Relaxed structures: CdZnS2

One point defect at a time was put into CdZnS2: Cd vacancy; H interstitial; Li interstitial. The perfect cell has 28 atoms. Its lattice was held, and the atoms relaxed.

A neutral Cd vacancy in CdZnS2 (R3m), 28-atom cell, spin-polarized, relaxed in PBE (VASP):
{"group": "R3", "cell": {"a": 10.618, "c": 19.871}, "sites": [["Cd", "9b", 0.0556, 0.2501, 0.3089], ["Cd", "9b", 0.1447, 0.7269, 0.6433], ["S", "3a", 0, 0, 0.0241], ["S", "3a", 0, 0, 0.5103], ["S", "9b", 0.0412, 0.2133, 0.6909], ["S", "9b", 0.047, 0.2386, 0.1788], ["S", "9b", 0.1417, 0.7148, 0.5136], ["S", "9b", 0.1462, 0.7199, 0.0238], ["Zn", "3a", 0, 0, 0.1434], ["Zn", "9b", 0.0469, 0.236, 0.8079], ["Zn", "9b", 0.1463, 0.7133, 0.1433]]}

A neutral H interstitial in CdZnS2 (R3m), 28-atom cell, relaxed in PBE (VASP):
29
Lattice="-2.0065 5.7923 -6.6238 -6.0196 1.1585 6.6238 4.013 4.6339 6.6238" pbc="T T T"
Zn -2.001 5.763 -6.576
S -1.935 5.747 -4.238
S -2.381 8.325 -0.845
S 0.097 4.503 -0.706
S -3.93 4.616 -0.723
H -1.213 7.662 -0.411
Zn -1.957 3.45 0.006
Zn -4.146 6.86 0.033
Zn 0.471 6.677 0.106
S -2.016 3.464 2.335
S -3.954 6.921 2.351
S 0.067 6.912 2.379
Cd 0.025 2.314 3.208
Cd 0.051 9.247 3.348
Cd -3.99 2.274 3.374
Cd -5.934 5.747 3.368
Cd -1.95 5.758 3.361
Cd 2.072 5.772 3.415
Cd -3.963 9.224 3.364
S -4.041 2.269 5.923
S -2.009 5.834 5.914
S -3.873 9.267 5.914
S 2.033 5.765 5.958
Zn -3.928 4.551 6.648
Zn -1.896 8.122 6.636
Zn -0.022 4.797 6.665
S -3.94 4.621 8.995
S 0.044 4.599 8.981
S -1.962 8.076 8.979

A neutral Li interstitial in CdZnS2 (R3m), 28-atom cell, relaxed in PBE (VASP):
{"group": "R3", "cell": {"a": 10.618, "c": 19.871}, "sites": [["Cd", "3a", 0, 0, 0.2146], ["Cd", "9b", 0.0492, 0.2483, 0.8761], ["Cd", "9b", 0.1426, 0.711, 0.2117], ["Li", "3a", 0, 0, 0.9655], ["S", "3a", 0, 0, 0.0845], ["S", "3a", 0, 0, 0.5971], ["S", "9b", 0.0464, 0.2373, 0.7491], ["S", "9b", 0.0531, 0.2401, 0.2634], ["S", "9b", 0.1431, 0.7126, 0.0837], ["S", "9b", 0.1463, 0.7127, 0.597], ["Zn", "3a", 0, 0, 0.7153], ["Zn", "9b", 0.0462, 0.2371, 0.3816], ["Zn", "9b", 0.1366, 0.715, 0.7174]]}
